Relaxed structures: Mg2ZnSn2

In Mg2ZnSn2, every Sn atom was replaced by Si or Pb. Each began in the structure of Mg2ZnSn2, and the atoms and the lattice relaxed within its symmetry.

Mg2ZnPb2 (P2/c), held on the lattice of Mg2ZnSn2, relaxed in PBEsol:
{"group": "P2/c", "cell": {"a": 6.772, "b": 6.163, "c": 6.237, "beta": 116.25}, "sites": [["Mg", "4g", 0.26, 0.4307, 0.0526], ["Pb", "4g", 0.261, 0.0771, 0.7137], ["Zn", "2e", 0, 0.2656, 0.25]]}
